Crystal record: BaNiP (P213)

The starting structure is that of BaIrP (P213), with Ir replaced by Ni.

Method
VASP relaxed the atoms and the lattice in PBE, with PBE PAW potentials (P, Ni_pv, Ba_sv_GW), a 520 eV cutoff, Gaussian smearing of 0.1 eV and 4×4×4 k-points along the computed cell's own vectors. The spins are collinear and spin–orbit coupling is left out, so no moment has an orbital part. An atom's moment is the part within a sphere round it, so the atoms' moments needn't add up to the cell's.

Computing times, on virtual CPUs of a shared server
Method | k-points | Work | Runs | Total CPU time
PBE (VASP) | 4×4×4 | 1 cell of 12 atoms, relaxed | 6 | 4.6 h
A total includes any relaxation, mostly from another method's geometry, and further runs for band edges, spin states, other properties or references, whose cells and meshes can differ.

The PBE formation energy is against the pure elements, each relaxed by the same method, and has no fitted corrections. In a test on known compounds, such values lay typically 0.05 eV per atom from measured enthalpies, and over 0.18 in one case of ten. It doesn't show whether the crystal is stable against other compounds.

Results
Property | Method and value
Net spin moment of the 12-atom cell | PBE gives 0.00 μB
Formation energy | PBE gives −0.830 eV/atom
Volume | PBE gives 21.42 Å³ per atom

In PBE the state given has no atom with a moment of 0.1 μB or more, and no gap or one of under 0.1 eV. Its spins started with sizes of 1.5 μB on Ni. The crystal was first relaxed from a start with parallel spins, and two other patterns of signs were then tried at that geometry. Both ended with much the same moments as the first. An order that wasn't tried may lie lower. The relaxation kept the symmetry of the atoms and their starting spins. Any distortions of under 0.02 Å were then averaged out.

Structure
The crystal is cubic (P213). Its 12-atom cell in fractional coordinates:
a, b, c = 6.359, 6.359, 6.359 Å; α, β, γ = 90°, 90°, 90°
P 0.1582 0.3418 0.6582
P 0.6582 0.1582 0.3418
P 0.3418 0.6582 0.1582
P 0.8418 0.8418 0.8418
Ni 0.6026 0.8974 0.1026
Ni 0.1026 0.6026 0.8974
Ni 0.3974 0.3974 0.3974
Ni 0.8974 0.1026 0.6026
Ba 0.6232 0.3768 0.8768
Ba 0.3768 0.8768 0.6232
Ba 0.1232 0.1232 0.1232
Ba 0.8768 0.6232 0.3768

Spin moments in μB, in the same order of atoms:
PBE: 0.00 0.00 0.00 0.00 0.00 0.00 0.00 0.00 0.00 0.00 0.00 0.00